Crystal record: PbRuAs2 (R3m)

The starting structure is that of InP (F-43m), with P replaced by As and In replaced by equal parts of Pb and Ru in one ordered arrangement.

The geometry is from PBEsol (GPAW, 550 eV cutoff) under symmetry constraints.

Computing times, on virtual CPUs of a shared server
Method | k-points | One run
PBEsol (GPAW) | 10×10×10 | 2.5 min on 4 CPUs
r2SCAN+rVV10 (VASP) | 10×10×10 | not given
One run is the wall time to compute the 4-atom cell from scratch, at fixed geometry with those k-points, plus any analysis of its bands, orbitals and charges, which differs between methods.

A machine-learned potential finds that this structure, once disturbed, distorts and gains at least 109 meV per atom. The density of states is a broadened average over interpolated bands, and can be 20% or more from the value at the Fermi level itself. The Fermi velocity is from interpolated bands, which at times puts it 10 to 20% too low.

The crystal is trigonal (R3m). Its primitive cell in JSON:
{"lattice_angstrom": [[4.0504, 0.0, 0.0], [-2.0252, -3.5078, 0.0], [0.0, 2.3385, -7.0038]], "species": ["As", "As", "Ru", "Pb"], "fractional": [[0.143, 0.286, 0.429], [0.6051, 0.2101, 0.8152], [0.4941, 0.9882, 0.4823], [0.0078, 0.0157, 0.0235]]}

Property | PBEsol
Formation energy (eV/atom) | 0.266
Volume per atom (Å³) | 24.88
Density of states at E_F (states/eV per atom) | 0.81
Mean Fermi velocity (10⁵ m/s) | 3.9

It has no band gap in PBEsol. The machine-learned potential MACE-MPA-0 has no result, as it relaxes the parent to another structure.

In PBEsol it is unstable against its elements.